Crystal record: MgZn4Se5 (R-3m)

This crystal was modelled from MgZn4O5 (R-3m; itself made from ZnO by substitution) by replacing O by Se.

Method
Our DFT code relaxed the cell in r2SCAN, with our DFT code's soft PAW datasets, plane waves to 500 eV, Gaussian smearing of 0.1 eV. A copy was also relaxed with PBEsol (our DFT code) and the machine-learned potential SevenNet-0.

Computing times, on virtual CPUs of a shared AMD EPYC server
Method | k-points | One run
r2SCAN (our DFT code) | 9×9×9 | 98 s on 1 CPU
r2SCAN (VASP) | 9×9×9 | not given
PBEsol (our DFT code) | 9×9×9 | 89 s on 1 CPU
mBEEF (VASP) | 9×9×9 | not given
SevenNet-0 | n/a | under 1 s on 1 CPU
One run is the wall time to compute the 10-atom cell from scratch, at fixed geometry with those k-points, plus any analysis of its bands, orbitals and charges, which differs between methods.

A machine-learned potential finds that this structure, once disturbed, distorts and gains at least 110 meV per atom. The density of states is a broadened average over interpolated bands, and can be 20% or more from the value at the Fermi level itself.

Structure
The crystal is trigonal (R-3m). Its primitive cell in JSON:
{"lattice_angstrom": [[1.8907, 3.2748, 0.0], [-1.8907, 3.2748, 0.0], [0.0, -2.1832, 15.449]], "species": ["Se", "Se", "Se", "Se", "Se", "Mg", "Zn", "Zn", "Zn", "Zn"], "fractional": [[0.0, 0.0, 0.0], [0.6006, 0.6006, 0.8018], [0.2016, 0.2016, 0.6048], [0.7984, 0.7984, 0.3952], [0.3994, 0.3994, 0.1982], [0.5, 0.5, 0.5], [0.6997, 0.6997, 0.0991], [0.3003, 0.3003, 0.9009], [0.9008, 0.9008, 0.7025], [0.0992, 0.0992, 0.2975]]}

Stability
At 0 K, PBEsol finds it unstable, with imaginary vibration at the zone centre (down to 65i cm⁻¹).

Properties
Formation energy (eV/atom): r2SCAN gives −0.705, PBEsol gives −0.569, SevenNet-0 gives −0.566
Volume per atom (Å³): r2SCAN gives 19.13, PBEsol gives 18.70, SevenNet-0 gives 19.67
Density of states at E_F (states/eV per atom): r2SCAN gives 0.17, PBEsol gives 0.28
Highest phonon at Γ (cm⁻¹): PBEsol gives 277, SevenNet-0 gives 263

It has no band gap in r2SCAN, and the states at the Fermi level are mainly Se p.